Relaxed structures: Sc2ZrCo3

In Sc2ZrCo3, a fraction x of the Zr atoms was replaced by Ta. Every composition used one cell of 12 atoms with 2 of these sites, and the atoms and the lattice relaxed.

Sc2ZrCo3 (P4/mmm), spin-polarized, relaxed in r2SCAN (our DFT code):
{"group": "P4/mmm", "cell": {"a": 3.166, "c": 9.509}, "sites": [["Co", "1d", 0.5, 0.5, 0.5], ["Co", "2h", 0.5, 0.5, 0.1621], ["Sc", "2g", 0, 0, 0.3366], ["Zr", "1a", 0, 0, 0]]}

Sc2ZrCo3 (P4/mmm), spin-polarized, relaxed in optPBE-vdW (VASP):
{"group": "P4/mmm", "cell": {"a": 3.16, "c": 9.449}, "sites": [["Co", "1d", 0.5, 0.5, 0.5], ["Co", "2h", 0.5, 0.5, 0.1619], ["Sc", "2g", 0, 0, 0.3369], ["Zr", "1a", 0, 0, 0]]}

Sc2ZrCo3 (P4/mmm), spin-polarized, relaxed in r2SCAN+rVV10 (our DFT code):
{"group": "P4/mmm", "cell": {"a": 3.155, "c": 9.472}, "sites": [["Co", "1d", 0.5, 0.5, 0.5], ["Co", "2h", 0.5, 0.5, 0.1624], ["Sc", "2g", 0, 0, 0.3366], ["Zr", "1a", 0, 0, 0]]}

Sc2ZrCo3 (P4/mmm), spin-polarized, relaxed in HSE06 (our DFT code):
{"group": "P4/mmm", "cell": {"a": 3.212, "c": 9.677}, "sites": [["Co", "1d", 0.5, 0.5, 0.5], ["Co", "2h", 0.5, 0.5, 0.1629], ["Sc", "2g", 0, 0, 0.3356], ["Zr", "1a", 0, 0, 0]]}

Sc4ZrTaCo6 (I4/mmm), spin-polarized, relaxed in PBEsol (our DFT code):
{"group": "I4/mmm", "cell": {"a": 4.369, "c": 18.558}, "sites": [["Co", "4d", 0, 0.5, 0.25], ["Co", "8g", 0, 0.5, 0.0769], ["Sc", "4e", 0, 0, 0.1672], ["Sc", "4e", 0, 0, 0.3314], ["Ta", "2a", 0, 0, 0], ["Zr", "2b", 0, 0, 0.5]]}

Sc4ZrTaCo6 (I4/mmm), spin-polarized, relaxed in optPBE-vdW (VASP):
{"group": "I4/mmm", "cell": {"a": 4.432, "c": 18.878}, "sites": [["Co", "4d", 0, 0.5, 0.25], ["Co", "8g", 0, 0.5, 0.077], ["Sc", "4e", 0, 0, 0.1673], ["Sc", "4e", 0, 0, 0.3312], ["Ta", "2a", 0, 0, 0], ["Zr", "2b", 0, 0, 0.5]]}

Sc4ZrTaCo6 (I4/mmm), spin-polarized, relaxed in r2SCAN+rVV10 (our DFT code):
{"group": "I4/mmm", "cell": {"a": 4.423, "c": 18.883}, "sites": [["Co", "4d", 0, 0.5, 0.25], ["Co", "8g", 0, 0.5, 0.077], ["Sc", "4e", 0, 0, 0.167], ["Sc", "4e", 0, 0, 0.3315], ["Ta", "2a", 0, 0, 0], ["Zr", "2b", 0, 0, 0.5]]}

Sc4ZrTaCo6 (I4/mmm), spin-polarized, relaxed in HSE06 (our DFT code):
{"group": "I4/mmm", "cell": {"a": 4.5, "c": 19.212}, "sites": [["Co", "4d", 0, 0.5, 0.25], ["Co", "8g", 0, 0.5, 0.0775], ["Sc", "4e", 0, 0, 0.166], ["Sc", "4e", 0, 0, 0.332], ["Ta", "2a", 0, 0, 0], ["Zr", "2b", 0, 0, 0.5]]}

Sc2TaCo3 (P4/mmm), spin-polarized, relaxed in r2SCAN (our DFT code):
{"group": "P4/mmm", "cell": {"a": 3.106, "c": 9.462}, "sites": [["Co", "1d", 0.5, 0.5, 0.5], ["Co", "2h", 0.5, 0.5, 0.1493], ["Sc", "2g", 0, 0, 0.3346], ["Ta", "1a", 0, 0, 0]]}

Sc2TaCo3 (P4/mmm), spin-polarized, relaxed in PBEsol (our DFT code):
{"group": "P4/mmm", "cell": {"a": 3.058, "c": 9.328}, "sites": [["Co", "1d", 0.5, 0.5, 0.5], ["Co", "2h", 0.5, 0.5, 0.1475], ["Sc", "2g", 0, 0, 0.3353], ["Ta", "1a", 0, 0, 0]]}

Sc2TaCo3 (P4/mmm), spin-polarized, relaxed in optPBE-vdW (VASP):
{"group": "P4/mmm", "cell": {"a": 3.104, "c": 9.445}, "sites": [["Co", "1d", 0.5, 0.5, 0.5], ["Co", "2h", 0.5, 0.5, 0.1479], ["Sc", "2g", 0, 0, 0.3353], ["Ta", "1a", 0, 0, 0]]}
